Computed properties of LaSbTe3 (P21/m)

This crystal was derived from LaAsS3 (P21/m; itself made from LaBO3 by substitution) by replacing S by Te, then replacing As by Sb.

PBE: plane-wave DFT (VASP), gave the structure
MACE-MPA-0: machine-learned potential, relaxed for itself

Computing times, on virtual CPUs of a shared server
Method | k-points | One run
PBE (VASP) | 5×4×4 | 3.9 min on 2 CPUs
MACE-MPA-0 | n/a | under 1 s on 1 CPU
One run is the wall time to compute the 10-atom cell from scratch, at fixed geometry with those k-points, plus any analysis of its bands, orbitals and charges, which differs between methods.

A machine-learned potential finds that this structure, once disturbed, distorts and gains at least 42 meV per atom. Spin-orbit coupling is left out of the properties listed below, though the crystal holds Te.

The crystal is monoclinic (P21/m). Its primitive cell in extended XYZ format, in Å:
10
Lattice="6.1443 0 -0.1011 0 7.598 0 -1.8386 0 7.2122" pbc="T T T"
Te 4.556 7.39 1.08
Te -0.25 3.591 6.031
Te 2.775 5.698 4.486
Te 1.531 1.899 2.626
Te -0.25 0.208 6.031
Te 4.556 4.007 1.08
Sb 4.894 1.899 2.939
Sb -0.588 5.698 4.172
La 2.8 1.899 5.664
La 1.505 5.698 1.447

Band gap (eV): PBE gives 0.12
Formation energy (eV/atom): PBE gives −0.739, MACE-MPA-0 gives −0.786
Volume per atom (Å³): PBE gives 33.53, MACE-MPA-0 gives 33.78

The PBE gap is so narrow that the bands may be crossed or inverted.

At 0 K, MACE-MPA-0 finds it unstable against strain.